Computed properties of Ba2SrAu (P4/mmm)

The starting structure is a calculated one from the Alexandria database (agm003170016).

The geometry is from r2SCAN (our DFT code, 500 eV cutoff) under symmetry constraints. Values from the hybrid HSE06 (our DFT code) follow a separate relaxation.

Computing times, on virtual CPUs of a shared AMD EPYC server
Method | k-points | One run
r2SCAN (our DFT code) | 10×10×4 | 52 s on 1 CPU
r2SCAN+SOC (our DFT code) | 10×10×4 | 53 s on 2 CPUs
HSE06 (our DFT code) | 8×8×3 | 30 s on 4 CPUs
One run is the wall time to compute the 4-atom cell from scratch, at fixed geometry with those k-points, plus any analysis of its bands, orbitals and charges, which differs between methods.

The plasma energy is the unscreened one, from the bands' slopes on the Fermi surface, which was sampled on a fine grid of its own, and not on the k-mesh. It is not the plasmon's energy, which is shifted by transitions between bands. Among metals that have been measured, Drude fits to optical data mostly come within 10% of such values for simple and noble metals. They are up to about 40% lower for transition metals and their compounds, and lower still for strongly correlated ones. The mean over directions is a root mean square. Spin-orbit coupling can matter with Au: in tests on metals with 5d elements, it lowered the plasma energy by 5% typically and 17% at most. The resistivity is only the part that phonons cause in a perfect, ordered crystal, by the Boltzmann equation with harmonic phonons and no thermal expansion. In tests, half of 74 compounds measured 1.1 to 2 times r2SCAN's value, or 1.2 to 2.1 times PBEsol's, in part from their defects. A quarter measured more, carbides often several times as much, and a few about a third less than was computed. Spin-orbit coupling is left out, and can matter with Au: in tests with Ta, W, Re, Ir and Pt, leaving it out put the resistivity 4 to 36% low. The mean over directions is the inverse of the mean conductivity, and is near a polycrystal's value. HSE06 tends to make a metal's bands too wide and its moments too large, so a GGA is often nearer to measurement.

data_Ba2SrAu
_symmetry_space_group_name_H-M 'P4/mmm'
_symmetry_Int_Tables_number 123
_cell_length_a 4.092
_cell_length_b 4.092
_cell_length_c 10.861
_cell_angle_alpha 90
_cell_angle_beta 90
_cell_angle_gamma 90
loop_
_atom_site_label
_atom_site_fract_x
_atom_site_fract_y
_atom_site_fract_z
Sr1 0.5 0.5 0
Ba1 0 0 0.3282
Au1 0.5 0.5 0.5

At 0 K, r2SCAN finds no imaginary vibration in a supercell of 72 atoms.

Method | Formation energy (eV/atom) | Volume per atom (Å³) | Resistivity from phonons at 300 K (mean over directions), in μΩ cm | Drude plasma energy (mean over directions), in eV
r2SCAN | −0.404 | 45.46 | 37.4 | 2.91
HSE06 | −0.345 | 46.16 | n/a | n/a

It has no band gap in r2SCAN. It has none in HSE06 either. Local-orbital LDA in the program SIESTA disagrees on the volume per atom, giving 37.83 Å³. PBEsol in our DFT code disagrees on the volume per atom, giving 42.15 Å³.